Relaxed structures: AgCrP2Se6

Sheets with different numbers of (001) layers were taken from layered AgCrP2Se6, stacked as in the bulk. Indices refer to the conventional cell of the ordered crystal (C2). Each sheet stands free in vacuum, and its atoms and in-plane lattice relaxed.

AgCrP2Se6 (C2), spin-polarized, relaxed in rev-vdW-DF2 (VASP):
{"group": "C2", "cell": {"a": 6.331, "b": 10.975, "c": 6.971, "beta": 106.74}, "sites": [["Ag", "2a", 0, 0.6675, 0], ["Cr", "2a", 0, 0.3327, 0], ["P", "4c", 0.0525, 0.0003, 0.1662], ["Se", "4c", 0.2197, 0.1799, 0.2568], ["Se", "4c", 0.2203, 0.3399, 0.7475], ["Se", "4c", 0.2395, 0.4799, 0.253]]}

A sheet of AgCrP2Se6 (C2), 1 layer, spin-polarized, relaxed in rev-vdW-DF2 (VASP):
10
Lattice="6.3295 0 0 -3.1648 5.4815 0 0 0 16.4285" pbc="T T F"
Se 4.181 0.224 6.515
Se 1.269 1.749 6.515
Se 4.045 3.508 6.515
P 0 0 7.105
Cr 3.165 1.827 8.214
Ag 0 3.655 8.214
P 0 0 9.323
Se 2.149 0.224 9.913
Se 5.061 1.749 9.913
Se 2.284 3.508 9.913

A sheet of AgCrP2Se6 (C2), 2 layers, spin-polarized, relaxed in rev-vdW-DF2 (VASP):
20
Lattice="6.3305 0 0 -3.1653 5.484 0 0 0 23.1037" pbc="T T F"
Se 4.155 0.224 6.513
Se 1.245 1.745 6.506
Se 4.018 3.509 6.505
P 3.141 5.481 7.101
Cr 3.141 1.832 8.206
Ag -0.014 3.65 8.205
P 6.308 0.001 9.319
Se 2.132 0.221 9.9
Se 5.044 1.762 9.892
Se 2.264 3.512 9.919
Se -0.118 0.221 13.203
Se 3.3 1.762 13.212
Se -0.25 3.512 13.185
P 2.036 0.001 13.784
Cr 5.204 1.832 14.897
Ag 2.028 3.65 14.899
P -1.127 5.481 16.003
Se 4.19 0.224 16.591
Se 0.769 1.745 16.597
Se -2.004 3.509 16.599
